Relaxed structures: ScTaO4

In ScTaO4, every Sc atom was replaced by Al, Y, La or Lu. Each began in the structure of ScTaO4, and the atoms and the lattice relaxed within its symmetry.

LaTaO4 (Cmmm), unstable to distortion according to a learned potential, relaxed in PBE (VASP):
{"group": "Cmmm", "cell": {"a": 7.282, "b": 7.507, "c": 3.302}, "sites": [["La", "2d", 0, 0, 0.5], ["O", "4g", 0.2314, 0, 0], ["O", "4j", 0, 0.3304, 0.5], ["Ta", "2b", 0, 0.5, 0]]}

LuTaO4 (Cmmm), unstable to distortion according to a learned potential, relaxed in PBE (VASP):
{"group": "Cmmm", "cell": {"a": 6.857, "b": 7.071, "c": 3.206}, "sites": [["Lu", "2d", 0, 0, 0.5], ["O", "4g", 0.2136, 0, 0], ["O", "4j", 0, 0.3186, 0.5], ["Ta", "2b", 0, 0.5, 0]]}

YTaO4 (Cmmm), held on the lattice of ScTaO4, relaxed in PBE (VASP):
{"group": "Cmmm", "cell": {"a": 6.72, "b": 6.94, "c": 3.137}, "sites": [["O", "4g", 0.2161, 0, 0], ["O", "4j", 0, 0.3178, 0.5], ["Ta", "2b", 0, 0.5, 0], ["Y", "2d", 0, 0, 0.5]]}
